Relaxed structures: C10H10F6IN2P

In C10H10F6IN2P, every I atom was replaced by Cl or Br. Each began in the structure of C10H10F6IN2P, and the atoms and the lattice relaxed within its symmetry.

C10H10F6IN2P (C2/m), relaxed in HSE06+D3 (VASP):
{"group": "C2/m", "cell": {"a": 13.628, "b": 6.717, "c": 8.261, "beta": 105.38}, "sites": [["C", "4i", 0.1474, 0, 0.2641], ["C", "4i", 0.1711, 0.5, 0.6578], ["C", "4i", 0.1729, 0.5, 0.4906], ["C", "4i", 0.2344, 0, 0.5469], ["C", "4i", 0.2378, 0, 0.2179], ["F", "4i", 0.1216, 0.5, 0.0823], ["F", "8j", 0.0132, 0.3302, 0.8692], ["H", "4i", 0.0742, 0, 0.1729], ["H", "4i", 0.0998, 0.5, 0.6916], ["H", "4i", 0.104, 0.5, 0.3894], ["H", "4i", 0.229, 0, 0.6752], ["H", "4i", 0.2365, 0, 0.0865], ["I", "2c", 0, 0, 0.5], ["N", "4i", 0.147, 0, 0.4256], ["P", "2b", 0, 0.5, 0]]}

C10H10F6IN2P (C2/m), relaxed in r2SCAN+rVV10+SOC (our DFT code):
{"group": "C2/m", "cell": {"a": 13.614, "b": 6.504, "c": 8.136, "beta": 105.62}, "sites": [["C", "4i", 0.1496, 0, 0.2596], ["C", "4i", 0.1681, 0.5, 0.658], ["C", "4i", 0.1704, 0.5, 0.4881], ["C", "4i", 0.2364, 0, 0.5488], ["C", "4i", 0.2406, 0, 0.2143], ["F", "4i", 0.1218, 0.5, 0.0873], ["F", "8j", 0.0145, 0.3242, 0.8678], ["H", "4i", 0.0762, 0, 0.1663], ["H", "4i", 0.0964, 0.5, 0.6912], ["H", "4i", 0.1013, 0.5, 0.3843], ["H", "4i", 0.2301, 0, 0.6786], ["H", "4i", 0.2396, 0, 0.0808], ["I", "2c", 0, 0, 0.5], ["N", "4i", 0.1489, 0, 0.4239], ["P", "2b", 0, 0.5, 0]]}

C10H10F6ClN2P (C2/m), relaxed in rVV10 (our DFT code):
{"group": "C2/m", "cell": {"a": 12.966, "b": 6.515, "c": 8.318, "beta": 102.84}, "sites": [["C", "4i", 0.148, 0, 0.2799], ["C", "4i", 0.1622, 0.5, 0.6355], ["C", "4i", 0.171, 0.5, 0.4711], ["C", "4i", 0.2288, 0, 0.5632], ["C", "4i", 0.2464, 0, 0.2383], ["Cl", "2c", 0, 0, 0.5], ["F", "4i", 0.1281, 0.5, 0.0822], ["F", "8j", 0.0179, 0.3213, 0.8687], ["H", "4i", 0.0736, 0, 0.1891], ["H", "4i", 0.0851, 0.5, 0.6664], ["H", "4i", 0.1021, 0.5, 0.3693], ["H", "4i", 0.2161, 0, 0.6881], ["H", "4i", 0.2489, 0.5, 0.8906], ["N", "4i", 0.1421, 0, 0.4392], ["P", "2b", 0, 0.5, 0]]}

C10H10F6ClN2P (C2/m), relaxed in r2SCAN+D3(BJ) (our DFT code):
{"group": "C2/m", "cell": {"a": 12.849, "b": 6.499, "c": 8.322, "beta": 102.37}, "sites": [["C", "4i", 0.1487, 0, 0.2844], ["C", "4i", 0.1616, 0.5, 0.6307], ["C", "4i", 0.1718, 0.5, 0.4679], ["C", "4i", 0.2273, 0, 0.5651], ["C", "4i", 0.2477, 0, 0.2437], ["Cl", "2c", 0, 0, 0.5], ["F", "4i", 0.1259, 0.5, 0.0845], ["F", "8j", 0.0203, 0.3241, 0.8726], ["H", "4i", 0.0746, 0, 0.1941], ["H", "4i", 0.084, 0.5, 0.6609], ["H", "4i", 0.1036, 0.5, 0.3664], ["H", "4i", 0.2132, 0, 0.6886], ["H", "4i", 0.2465, 0.5, 0.8841], ["N", "4i", 0.1416, 0, 0.4419], ["P", "2b", 0, 0.5, 0]]}

C10H10F6ClN2P (C2/m), relaxed in r2SCAN+rVV10+SOC (our DFT code):
{"group": "C2/m", "cell": {"a": 12.832, "b": 6.433, "c": 8.284, "beta": 102.56}, "sites": [["C", "4i", 0.148, 0, 0.2819], ["C", "4i", 0.1618, 0.5, 0.633], ["C", "4i", 0.1715, 0.5, 0.4691], ["C", "4i", 0.2276, 0, 0.5642], ["C", "4i", 0.2471, 0, 0.2408], ["Cl", "2c", 0, 0, 0.5], ["F", "4i", 0.1259, 0.5, 0.087], ["F", "8j", 0.0211, 0.3223, 0.8726], ["H", "4i", 0.0735, 0, 0.1913], ["H", "4i", 0.0841, 0.5, 0.6634], ["H", "4i", 0.1028, 0.5, 0.3671], ["H", "4i", 0.2138, 0, 0.6885], ["H", "4i", 0.2476, 0.5, 0.8878], ["N", "4i", 0.1414, 0, 0.4404], ["P", "2b", 0, 0.5, 0]]}

C10H10F6BrN2P (C2/m), relaxed in rVV10 (our DFT code):
{"group": "C2/m", "cell": {"a": 13.279, "b": 6.52, "c": 8.263, "beta": 104.13}, "sites": [["Br", "2c", 0, 0, 0.5], ["C", "4i", 0.1489, 0, 0.2707], ["C", "4i", 0.1644, 0.5, 0.6463], ["C", "4i", 0.17, 0.5, 0.4795], ["C", "4i", 0.2331, 0, 0.5563], ["C", "4i", 0.244, 0, 0.2272], ["F", "4i", 0.1261, 0.5, 0.0847], ["F", "8j", 0.0163, 0.3214, 0.8677], ["H", "4i", 0.0749, 0, 0.1789], ["H", "4i", 0.0899, 0.5, 0.6785], ["H", "4i", 0.1008, 0.5, 0.3772], ["H", "4i", 0.2238, 0, 0.6835], ["H", "4i", 0.2459, 0, 0.0963], ["N", "4i", 0.1457, 0, 0.4322], ["P", "2b", 0, 0.5, 0]]}

C10H10F6BrN2P (C2/m), relaxed in r2SCAN+D3(BJ) (our DFT code):
{"group": "C2/m", "cell": {"a": 13.152, "b": 6.502, "c": 8.282, "beta": 103.6}, "sites": [["Br", "2c", 0, 0, 0.5], ["C", "4i", 0.1502, 0, 0.2765], ["C", "4i", 0.1631, 0.5, 0.6396], ["C", "4i", 0.1704, 0.5, 0.4749], ["C", "4i", 0.2318, 0, 0.5593], ["C", "4i", 0.2461, 0, 0.2345], ["F", "4i", 0.124, 0.5, 0.0865], ["F", "8j", 0.0187, 0.3242, 0.8718], ["H", "4i", 0.0766, 0, 0.1853], ["H", "4i", 0.0879, 0.5, 0.6707], ["H", "4i", 0.102, 0.5, 0.3729], ["H", "4i", 0.2208, 0, 0.6846], ["H", "4i", 0.2493, 0, 0.1052], ["N", "4i", 0.1454, 0, 0.4359], ["P", "2b", 0, 0.5, 0]]}

C10H10F6BrN2P (C2/m), relaxed in r2SCAN+rVV10+SOC (our DFT code):
{"group": "C2/m", "cell": {"a": 13.132, "b": 6.437, "c": 8.243, "beta": 103.56}, "sites": [["Br", "2c", 0, 0, 0.5], ["C", "4i", 0.1507, 0, 0.2753], ["C", "4i", 0.1623, 0.5, 0.6396], ["C", "4i", 0.1699, 0.5, 0.4743], ["C", "4i", 0.2319, 0, 0.5596], ["C", "4i", 0.247, 0, 0.2334], ["F", "4i", 0.1241, 0.5, 0.0873], ["F", "8j", 0.019, 0.3224, 0.8713], ["H", "4i", 0.0771, 0, 0.1833], ["H", "4i", 0.0868, 0.5, 0.6705], ["H", "4i", 0.1015, 0.5, 0.3715], ["H", "4i", 0.2206, 0, 0.6855], ["H", "4i", 0.2495, 0.5, 0.8965], ["N", "4i", 0.1457, 0, 0.4353], ["P", "2b", 0, 0.5, 0]]}
